Relaxed structures: Sr5Ga2Al3Sn

In Sr5Ga2Al3Sn, one Ga atom in 6 was replaced by Si, Zn or Pb. All runs used one cell of 33 atoms, in which the atoms and the lattice relaxed.

Sr5Ga2Al3Sn (P-6m2), relaxed in r2SCAN:
{"group": "P-6m2", "cell": {"a": 5.763, "c": 10.724}, "sites": [["Al", "3k", 0.3427, 0.1713, 0.5], ["Ga", "2g", 0, 0, 0.3077], ["Sn", "1c", "1/3", "2/3", 0], ["Sr", "1a", 0, 0, 0], ["Sr", "2h", "1/3", "2/3", 0.3253], ["Sr", "2i", "2/3", "1/3", 0.1948]]}

Sr5Ga2Al3Sn (P-6m2), relaxed in PBEsol:
{"group": "P-6m2", "cell": {"a": 5.71, "c": 10.587}, "sites": [["Al", "3k", 0.1714, 0.3428, 0.5], ["Ga", "2g", 0, 0, 0.3044], ["Sn", "1e", "2/3", "1/3", 0], ["Sr", "1a", 0, 0, 0], ["Sr", "2h", "1/3", "2/3", 0.1944], ["Sr", "2i", "2/3", "1/3", 0.3251]]}

Sr5Ga2Al3Sn (P-6m2), relaxed in r2SCAN+SOC:
{"group": "P-6m2", "cell": {"a": 5.762, "c": 10.724}, "sites": [["Al", "3k", 0.3427, 0.1713, 0.5], ["Ga", "2g", 0, 0, 0.3077], ["Sn", "1c", "1/3", "2/3", 0], ["Sr", "1a", 0, 0, 0], ["Sr", "2h", "1/3", "2/3", 0.3253], ["Sr", "2i", "2/3", "1/3", 0.1949]]}

Si substituting for Ga in Sr5Ga2Al3Sn (P-6m2), 1 in 6, relaxed in r2SCAN:
{"group": "P31m", "cell": {"a": 9.963, "c": 10.705}, "sites": [["Al", "3c", 0, 0.8302, 0.5006], ["Al", "6d", 0.1609, 0.6669, 0.4981], ["Ga", "1a", 0, 0, 0.6947], ["Ga", "2b", "1/3", "2/3", 0.3063], ["Ga", "2b", "1/3", "2/3", 0.6906], ["Si", "1a", 0, 0, 0.313], ["Sn", "3c", 0, 0.3334, 0.0002], ["Sr", "1a", 0, 0, 0.0033], ["Sr", "2b", "1/3", "2/3", 0.9999], ["Sr", "3c", 0, 0.3324, 0.3242], ["Sr", "3c", 0, 0.3343, 0.6742], ["Sr", "3c", 0, 0.6665, 0.1963], ["Sr", "3c", 0, 0.6668, 0.8068]]}

Si substituting for Ga in Sr5Ga2Al3Sn (P-6m2), 1 in 6, relaxed in PBEsol:
{"group": "P31m", "cell": {"a": 9.875, "c": 10.563}, "sites": [["Al", "3c", 0, 0.8297, 0.5007], ["Al", "6d", 0.161, 0.6667, 0.4981], ["Ga", "1a", 0, 0, 0.6979], ["Ga", "2b", "1/3", "2/3", 0.303], ["Ga", "2b", "1/3", "2/3", 0.6939], ["Si", "1a", 0, 0, 0.3102], ["Sn", "3c", 0, 0.3335, 0], ["Sr", "1a", 0, 0, 0.0044], ["Sr", "2b", "1/3", "2/3", 0.9997], ["Sr", "3c", 0, 0.332, 0.324], ["Sr", "3c", 0, 0.3344, 0.6742], ["Sr", "3c", 0, 0.6669, 0.1963], ["Sr", "3c", 0, 0.6672, 0.8068]]}

Zn substituting for Ga in Sr5Ga2Al3Sn (P-6m2), 1 in 6, relaxed in r2SCAN:
{"group": "P31m", "cell": {"a": 9.995, "c": 10.703}, "sites": [["Al", "3c", 0, 0.8265, 0.499], ["Al", "6d", 0.1625, 0.6662, 0.5005], ["Ga", "1a", 0, 0, 0.6887], ["Ga", "2b", "1/3", "2/3", 0.3077], ["Ga", "2b", "1/3", "2/3", 0.6933], ["Sn", "3c", 0, 0.3318, 0.9997], ["Sr", "1a", 0, 0, 0.9991], ["Sr", "2b", "1/3", "2/3", 0.0004], ["Sr", "3c", 0, 0.3324, 0.6739], ["Sr", "3c", 0, 0.3342, 0.3254], ["Sr", "3c", 0, 0.6654, 0.8051], ["Sr", "3c", 0, 0.6675, 0.1949], ["Zn", "1a", 0, 0, 0.3122]]}

Zn substituting for Ga in Sr5Ga2Al3Sn (P-6m2), 1 in 6, relaxed in PBEsol:
{"group": "P31m", "cell": {"a": 9.908, "c": 10.566}, "sites": [["Al", "3c", 0, 0.8264, 0.4987], ["Al", "6d", 0.1623, 0.6662, 0.5005], ["Ga", "1a", 0, 0, 0.6916], ["Ga", "2b", "1/3", "2/3", 0.3044], ["Ga", "2b", "1/3", "2/3", 0.6966], ["Sn", "3c", 0, 0.3319, 0.9997], ["Sr", "1a", 0, 0, 0.9993], ["Sr", "2b", "1/3", "2/3", 0.0004], ["Sr", "3c", 0, 0.3325, 0.674], ["Sr", "3c", 0, 0.3344, 0.3252], ["Sr", "3c", 0, 0.6652, 0.8053], ["Sr", "3c", 0, 0.6671, 0.195], ["Zn", "1a", 0, 0, 0.3093]]}

Pb substituting for Ga in Sr5Ga2Al3Sn (P-6m2), 1 in 6, relaxed in r2SCAN:
{"group": "P31m", "cell": {"a": 10.011, "c": 10.799}, "sites": [["Al", "3c", 0, 0.8245, 0.5074], ["Al", "6d", 0.1616, 0.6663, 0.5004], ["Ga", "1a", 0, 0, 0.6923], ["Ga", "2b", "1/3", "2/3", 0.3086], ["Ga", "2b", "1/3", "2/3", 0.6918], ["Pb", "1a", 0, 0, 0.2931], ["Sn", "3c", 0, 0.3346, 0.0006], ["Sr", "1a", 0, 0, 0.9884], ["Sr", "2b", "1/3", "2/3", 0.9994], ["Sr", "3c", 0, 0.3334, 0.6754], ["Sr", "3c", 0, 0.3365, 0.3274], ["Sr", "3c", 0, 0.6612, 0.1919], ["Sr", "3c", 0, 0.6637, 0.8052]]}

Pb substituting for Ga in Sr5Ga2Al3Sn (P-6m2), 1 in 6, relaxed in PBEsol:
{"group": "P31m", "cell": {"a": 9.924, "c": 10.661}, "sites": [["Al", "3c", 0, 0.8244, 0.5073], ["Al", "6d", 0.1618, 0.6662, 0.5003], ["Ga", "1a", 0, 0, 0.6948], ["Ga", "2b", "1/3", "2/3", 0.3053], ["Ga", "2b", "1/3", "2/3", 0.6951], ["Pb", "1a", 0, 0, 0.2905], ["Sn", "3c", 0, 0.3344, 0.0009], ["Sr", "1a", 0, 0, 0.988], ["Sr", "2b", "1/3", "2/3", 0.9995], ["Sr", "3c", 0, 0.3334, 0.6756], ["Sr", "3c", 0, 0.3366, 0.3274], ["Sr", "3c", 0, 0.6613, 0.1922], ["Sr", "3c", 0, 0.664, 0.805]]}

Pb substituting for Ga in Sr5Ga2Al3Sn (P-6m2), 1 in 6, relaxed in r2SCAN+SOC:
{"group": "P31m", "cell": {"a": 10.008, "c": 10.797}, "sites": [["Al", "3c", 0, 0.8245, 0.5075], ["Al", "6d", 0.1616, 0.6663, 0.5003], ["Ga", "1a", 0, 0, 0.6922], ["Ga", "2b", "1/3", "2/3", 0.3086], ["Ga", "2b", "1/3", "2/3", 0.6917], ["Pb", "1a", 0, 0, 0.2928], ["Sn", "3c", 0, 0.3345, 0.0005], ["Sr", "1a", 0, 0, 0.9887], ["Sr", "2b", "1/3", "2/3", 0.9995], ["Sr", "3c", 0, 0.3333, 0.6753], ["Sr", "3c", 0, 0.3363, 0.3273], ["Sr", "3c", 0, 0.6615, 0.1922], ["Sr", "3c", 0, 0.6634, 0.8053]]}
